HfCr2Pd9 (I4/mmm)

The starting structure is that of ZrNb2Pd9 (I4/mmm), with Nb replaced by Cr, and Zr replaced by Hf.

Method
VASP relaxed the atoms and the lattice in PBE, with PBE PAW potentials (Cr_pv, Pd, Hf_pv), a 520 eV cutoff, Gaussian smearing of 0.1 eV and 5×5×5 k-points along the computed cell's own vectors. The spins are collinear and spin–orbit coupling is left out, so no moment has an orbital part. An atom's moment is the part within a sphere round it, so the atoms' moments needn't add up to the cell's. In a test, such moments on V to Ni lay typically 0.2 to 0.4 μB from measured ordered moments. In a test, a search of spin orders like the one below ended with antiparallel spins for three in four known antiferromagnets, and with parallel ones for seven in eight ferromagnets.

Computing times, on virtual CPUs of a shared server
Method | k-points | Work | Runs | Total CPU time
PBE (VASP) | 5×5×5 | 1 cell of 24 atoms, relaxed | 8 | 11 h
A total includes any relaxation, mostly from another method's geometry, and further runs for band edges, spin states, other properties or references, whose cells and meshes can differ.

The PBE formation energy is against the pure elements, each relaxed by the same method, and has no fitted corrections. In a test on known compounds, such values lay typically 0.05 eV per atom from measured enthalpies, and over 0.18 in one case of ten. It doesn't show whether the crystal is stable against other compounds.

Results
Property | Method and value
Net spin moment of the 24-atom cell | PBE gives 0.00 μB
Formation energy | PBE gives −0.333 eV/atom
Volume | PBE gives 15.43 Å³ per atom

In PBE the state given has antiparallel spins that cancel, and no gap or one of under 0.1 eV. Its spins started with sizes of 3 μB on Cr. The cell was doubled to hold this order. The crystal was first relaxed from a start with parallel spins, and two other patterns of signs were then tried at that geometry. The lower lay 152 meV per atom of Cr below the first state, so it was relaxed in its turn and is the one given. The first had parallel spins, with a net moment of 11.31 μB for this cell. An order that wasn't tried may lie lower. The relaxation kept the symmetry of the atoms and their starting spins. Any distortions of under 0.02 Å were then averaged out.

Structure
The crystal is tetragonal (I4/mmm). Its 24-atom cell in POSCAR format:
HfCr2Pd9
1.0
3.9626 -3.9626 0
-3.9626 -3.9626 0
-1.9813 1.9813 -11.7902
Cr Pd Hf
4 18 2
Direct
0.8317 0.5 0.6634
0.1683 0.5 0.3366
0.3317 0 0.6634
0.6683 0 0.3366
0.6651 0.75 0.8302
0.5 0.25 0.5
0.3349 0.75 0.1698
0.6651 0.25 0.8302
0.5 0.75 0.5
0.3349 0.25 0.1698
0 0.5 0
0.3316 0.5 0.6633
0.6684 0.5 0.3367
0.1651 0.25 0.8302
0 0.75 0.5
0.8349 0.25 0.1698
0.1651 0.75 0.8302
0 0.25 0.5
0.8349 0.75 0.1698
0.5 0 0
0.8316 0 0.6633
0.1684 0 0.3367
0 0 0
0.5 0.5 0

Spin moments in μB, in the same order of atoms:
PBE: 3.12 −3.12 −3.12 3.12 0.00 0.00 0.00 0.00 0.00 0.00 0.00 −0.06 0.06 0.00 0.00 0.00 0.00 0.00 0.00 0.00 0.06 −0.06 0.00 0.00